PbVNO2 (P4/mmm)

PbVNO2 was built from BaTaNO2 (P4/mmm) by replacing Ba by Pb, then replacing Ta by V.

Structure relaxed by r2SCAN in the program VASP. Relaxed separately: PBEsol (VASP) and the machine-learned potential CHGNet 0.3.0.

Computing times, on virtual CPUs of a shared Intel Xeon server
Method | k-points | One run
r2SCAN (VASP) | 9×9×9 | 2.1 min on 1 CPU
PBEsol (VASP) | 9×9×9 | 52 s on 1 CPU
rSCAN (VASP) | 9×9×9 | 2.1 min on 1 CPU
CHGNet 0.3.0 | n/a | under 1 s on 1 CPU
One run is the wall time to compute the 5-atom cell from scratch, at fixed geometry with those k-points, plus any analysis of its bands, orbitals and charges, which differs between methods.

A machine-learned potential finds that this structure, once disturbed, distorts and gains at least 118 meV per atom. The density of states is a broadened average over interpolated bands, and can be 20% or more from the value at the Fermi level itself.

The crystal is tetragonal (P4/mmm). Its primitive cell in extended XYZ format, in Å:
5
Lattice="3.8468 0 0 0 3.8468 0 0 0 3.9118" pbc="T T T"
N 1.923 1.923 0
O 1.923 0 1.956
O 0 1.923 1.956
Pb 0 0 0
V 1.923 1.923 1.956

Property | r2SCAN | PBEsol | CHGNet 0.3.0
Formation energy (eV/atom) | −1.354 | −1.274 | n/a
Volume per atom (Å³) | 11.58 | 11.41 | 11.97
Bulk modulus (GPa) | n/a | n/a | 163
Density of states at E_F (states/eV per atom) | 0.27 | 0.31 | n/a
Highest phonon at Γ (cm⁻¹) | n/a | 535 | 438

It has no band gap in r2SCAN, and the states at the Fermi level are mainly V d and N p.

At 0 K, PBEsol finds it unstable, with imaginary vibration at the zone centre (down to 484i cm⁻¹).